Relaxed structures: Sn2Ge5C

Biaxial strain was applied to Sn2Ge5C in the (100) plane. Positive strain is tensile. Indices refer to the conventional cell of the ordered crystal (Cmm2). The atoms and the rest of the lattice relaxed, so that the only stress is the imposed one.

Sn2Ge5C (Cmm2), relaxed in SOGGA (VASP):
{"group": "Cmm2", "cell": {"a": 7.833, "b": 7.955, "c": 5.638}, "sites": [["C", "2b", 0, 0.5, 0.5173], ["Ge", "2a", 0, 0, 0.5223], ["Ge", "4c", 0.25, 0.25, 0.9768], ["Ge", "4d", 0.2213, 0.5, 0.7264], ["Sn", "4e", 0, 0.2721, 0.2769]]}

Sn2Ge5C (Cmm2), relaxed in HSE06 (our DFT code):
{"group": "Cmm2", "cell": {"a": 7.896, "b": 7.996, "c": 5.658}, "sites": [["C", "2b", 0, 0.5, 0.5175], ["Ge", "2a", 0, 0, 0.5189], ["Ge", "4c", 0.25, 0.25, 0.979], ["Ge", "4d", 0.2231, 0.5, 0.7272], ["Sn", "4e", 0, 0.2721, 0.2756]]}

Sn2Ge5C (Cmm2), relaxed in LDA (CP2K):
{"group": "Cmm2", "cell": {"a": 7.773, "b": 7.863, "c": 5.566}, "sites": [["C", "2b", 0, 0.5, 0.5173], ["Ge", "2a", 0, 0, 0.5194], ["Ge", "4c", 0.25, 0.25, 0.9793], ["Ge", "4d", 0.2232, 0.5, 0.7275], ["Sn", "4e", 0, 0.2711, 0.2749]]}

Sn2Ge5C (Cmm2), -0.8% biaxial strain in the (100) plane, relaxed in r2SCAN (our DFT code):
{"group": "Cmm2", "cell": {"a": 7.935, "b": 7.944, "c": 5.622}, "sites": [["C", "2b", 0, 0.5, 0.483], ["Ge", "2a", 0, 0, 0.4773], ["Ge", "4c", 0.25, 0.25, 0.0209], ["Ge", "4e", 0, 0.2769, 0.2729], ["Sn", "4d", 0.2295, 0.5, 0.7261]]}

Sn2Ge5C (Cmm2), -0.8% biaxial strain in the (100) plane, relaxed in PBEsol (our DFT code):
{"group": "Cmm2", "cell": {"a": 7.925, "b": 7.926, "c": 5.617}, "sites": [["C", "2b", 0, 0.5, 0.4841], ["Ge", "2a", 0, 0, 0.4741], ["Ge", "4c", 0.25, 0.25, 0.0217], ["Ge", "4e", 0, 0.2792, 0.2745], ["Sn", "4d", 0.2293, 0.5, 0.7247]]}

Sn2Ge5C (Cmm2), -0.8% biaxial strain in the (100) plane, relaxed in SOGGA (VASP):
{"group": "Cmm2", "cell": {"a": 7.886, "b": 7.891, "c": 5.594}, "sites": [["C", "2b", 0, 0.5, 0.5154], ["Ge", "2a", 0, 0, 0.5278], ["Ge", "4c", 0.25, 0.25, 0.9777], ["Ge", "4d", 0.2199, 0.5, 0.7252], ["Sn", "4e", 0, 0.2703, 0.2755]]}

Sn2Ge5C (Cmm2), -0.8% biaxial strain in the (100) plane, relaxed in HSE06 (our DFT code):
{"group": "Cmm2", "cell": {"a": 7.932, "b": 7.933, "c": 5.613}, "sites": [["C", "2b", 0, 0.5, 0.5167], ["Ge", "2a", 0, 0, 0.5221], ["Ge", "4c", 0.25, 0.25, 0.9796], ["Ge", "4d", 0.2223, 0.5, 0.7265], ["Sn", "4e", 0, 0.2713, 0.2746]]}

Sn2Ge5C (Cmm2), +0.8% biaxial strain in the (100) plane, relaxed in r2SCAN (our DFT code):
{"group": "Cmm2", "cell": {"a": 7.866, "b": 8.063, "c": 5.713}, "sites": [["C", "2b", 0, 0.5, 0.5188], ["Ge", "2a", 0, 0, 0.5165], ["Ge", "4c", 0.25, 0.25, 0.9777], ["Ge", "4d", 0.2246, 0.5, 0.7287], ["Sn", "4e", 0, 0.2723, 0.276]]}

Sn2Ge5C (Cmm2), +0.8% biaxial strain in the (100) plane, relaxed in PBEsol (our DFT code):
{"group": "Cmm2", "cell": {"a": 7.824, "b": 8.053, "c": 5.707}, "sites": [["C", "2b", 0, 0.5, 0.5186], ["Ge", "2a", 0, 0, 0.5175], ["Ge", "4c", 0.25, 0.25, 0.9764], ["Ge", "4d", 0.2228, 0.5, 0.7274], ["Sn", "4e", 0, 0.2734, 0.2781]]}

Sn2Ge5C (Cmm2), +0.8% biaxial strain in the (100) plane, relaxed in SOGGA (VASP):
{"group": "Cmm2", "cell": {"a": 7.777, "b": 8.019, "c": 5.684}, "sites": [["C", "2b", 0, 0.5, 0.5188], ["Ge", "2a", 0, 0, 0.5181], ["Ge", "4c", 0.25, 0.25, 0.9757], ["Ge", "4d", 0.2223, 0.5, 0.7273], ["Sn", "4e", 0, 0.2735, 0.2786]]}

Sn2Ge5C (Cmm2), +0.8% biaxial strain in the (100) plane, relaxed in HSE06 (our DFT code):
{"group": "Cmm2", "cell": {"a": 7.859, "b": 8.061, "c": 5.703}, "sites": [["C", "2b", 0, 0.5, 0.5184], ["Ge", "2a", 0, 0, 0.5159], ["Ge", "4c", 0.25, 0.25, 0.9782], ["Ge", "4d", 0.2238, 0.5, 0.7279], ["Sn", "4e", 0, 0.273, 0.2767]]}

Sn2Ge5C (Cmm2), +1.6% biaxial strain in the (100) plane, relaxed in r2SCAN (our DFT code):
{"group": "Cmm2", "cell": {"a": 7.831, "b": 8.127, "c": 5.758}, "sites": [["C", "2b", 0, 0.5, 0.5196], ["Ge", "2a", 0, 0, 0.514], ["Ge", "4c", 0.25, 0.25, 0.977], ["Ge", "4d", 0.2251, 0.5, 0.7291], ["Sn", "4e", 0, 0.2731, 0.277]]}

Sn2Ge5C (Cmm2), +1.6% biaxial strain in the (100) plane, relaxed in PBEsol (our DFT code):
{"group": "Cmm2", "cell": {"a": 7.765, "b": 8.117, "c": 5.753}, "sites": [["C", "2b", 0, 0.5, 0.5199], ["Ge", "2a", 0, 0, 0.514], ["Ge", "4c", 0.25, 0.25, 0.975], ["Ge", "4d", 0.2235, 0.5, 0.728], ["Sn", "4e", 0, 0.2748, 0.2801]]}

Sn2Ge5C (Cmm2), +1.6% biaxial strain in the (100) plane, relaxed in SOGGA (VASP):
{"group": "Cmm2", "cell": {"a": 7.713, "b": 8.082, "c": 5.729}, "sites": [["C", "2b", 0, 0.5, 0.5204], ["Ge", "2a", 0, 0, 0.5141], ["Ge", "4c", 0.25, 0.25, 0.9742], ["Ge", "4d", 0.2232, 0.5, 0.728], ["Sn", "4e", 0, 0.2751, 0.2806]]}

Sn2Ge5C (Cmm2), +1.6% biaxial strain in the (100) plane, relaxed in HSE06 (our DFT code):
{"group": "Cmm2", "cell": {"a": 7.826, "b": 8.125, "c": 5.748}, "sites": [["C", "2b", 0, 0.5, 0.519], ["Ge", "2a", 0, 0, 0.5136], ["Ge", "4c", 0.25, 0.25, 0.9776], ["Ge", "4d", 0.2243, 0.5, 0.7284], ["Sn", "4e", 0, 0.2737, 0.2777]]}

Sn2Ge5C (Cmm2), +1.6% biaxial strain in the (100) plane, relaxed in LDA (CP2K):
{"group": "Cmm2", "cell": {"a": 7.696, "b": 7.988, "c": 5.655}, "sites": [["C", "2b", 0, 0.5, 0.5192], ["Ge", "2a", 0, 0, 0.5139], ["Ge", "4c", 0.25, 0.25, 0.9777], ["Ge", "4d", 0.2245, 0.5, 0.7286], ["Sn", "4e", 0, 0.2729, 0.2772]]}

Sn2Ge5C (Cmm2), +1.6% biaxial strain in the (100) plane, other dimensions held, relaxed in r2SCAN (our DFT code):
{"group": "Cmm2", "cell": {"a": 7.903, "b": 8.127, "c": 5.758}, "sites": [["C", "2b", 0, 0.5, 0.5188], ["Ge", "2a", 0, 0, 0.5156], ["Ge", "4c", 0.25, 0.25, 0.9778], ["Ge", "4d", 0.2248, 0.5, 0.7288], ["Sn", "4e", 0, 0.2725, 0.2763]]}

Sn2Ge5C (Cmm2), +1.6% biaxial strain in the (100) plane, other dimensions held, relaxed in PBEsol (our DFT code):
{"group": "Cmm2", "cell": {"a": 7.876, "b": 8.117, "c": 5.753}, "sites": [["C", "2b", 0, 0.5, 0.5185], ["Ge", "2a", 0, 0, 0.5169], ["Ge", "4c", 0.25, 0.25, 0.9765], ["Ge", "4d", 0.2228, 0.5, 0.7273], ["Sn", "4e", 0, 0.2736, 0.2784]]}

Sn2Ge5C (Cmm2), +1.6% biaxial strain in the (100) plane, other dimensions held, relaxed in SOGGA (VASP):
{"group": "Cmm2", "cell": {"a": 7.833, "b": 8.082, "c": 5.729}, "sites": [["C", "2b", 0, 0.5, 0.5187], ["Ge", "2a", 0, 0, 0.5176], ["Ge", "4c", 0.25, 0.25, 0.9758], ["Ge", "4d", 0.2224, 0.5, 0.7272], ["Sn", "4e", 0, 0.2737, 0.2788]]}

Sn2Ge5C (Cmm2), +1.6% biaxial strain in the (100) plane, other dimensions held, relaxed in HSE06 (our DFT code):
{"group": "Cmm2", "cell": {"a": 7.894, "b": 8.125, "c": 5.748}, "sites": [["C", "2b", 0, 0.5, 0.5184], ["Ge", "2a", 0, 0, 0.5151], ["Ge", "4c", 0.25, 0.25, 0.9783], ["Ge", "4d", 0.224, 0.5, 0.728], ["Sn", "4e", 0, 0.2732, 0.277]]}
